Tetragonal Nb8Ni2SiSb from first principles

This crystal was modelled from Nb4NiSi (P4/mcc) by replacing 50% of the Si by Sn in an ordered pattern, then replacing Sn by Sb.

VASP relaxed the cell in PBEsol, with PBE PAW potentials (Si, Ni, Nb_sv, Sb), a 450 eV cutoff, Gaussian smearing of 0.1 eV. A copy was also relaxed with the machine-learned potential PET-OMat-S and r2SCAN (VASP).

Computing times, on virtual CPUs of a shared server
Method | k-points | One run
PBEsol (VASP) | 6×6×7 | 3.7 min on 2 CPUs
r2SCAN (VASP) | 6×6×7 | 2.8 min on 16 CPUs
PET-OMat-S | n/a | under 1 s on 1 CPU
One run is the wall time to compute the 12-atom cell from scratch, at fixed geometry with those k-points, plus any analysis of its bands, orbitals and charges, which differs between methods.

The density of states is a broadened average over interpolated bands, and can be 20% or more from the value at the Fermi level itself. The properties listed below are for a state with no moment on Ni.

The crystal is tetragonal (P422). Its primitive cell in POSCAR format:
Nb8Ni2SiSb
1.0
0 -4.4085 4.4085
0 4.4085 4.4085
-5.073 0 0
Sb Si Ni Nb
1 1 2 8
Direct
0.5 0.5 0.75
0.5 0.5 0.25
0 0 0.75
0 0 0.25
0.3306 0.1436 0.4919
0.6694 0.8564 0.4919
0.1436 0.6694 0.4919
0.8564 0.3306 0.4919
0.3306 0.8564 0.0081
0.8564 0.6694 0.0081
0.1436 0.3306 0.0081
0.6694 0.1436 0.0081

At 0 K, PET-OMat-S finds no imaginary vibration in a supercell of 24 atoms.

Property | Method and value
Formation energy (eV/atom) | PBEsol gives −0.218, PET-OMat-S gives −0.171
Volume per atom (Å³) | PBEsol gives 16.43, PET-OMat-S gives 17.12, r2SCAN gives 16.79
Bulk modulus (GPa) | PET-OMat-S gives 172
Density of states within 0.4 eV of E_F (states/eV per atom) | PBEsol gives 0.88, r2SCAN gives 0.81

It has no band gap in PBEsol, and the states at the Fermi level are mainly Nb d and Ni d.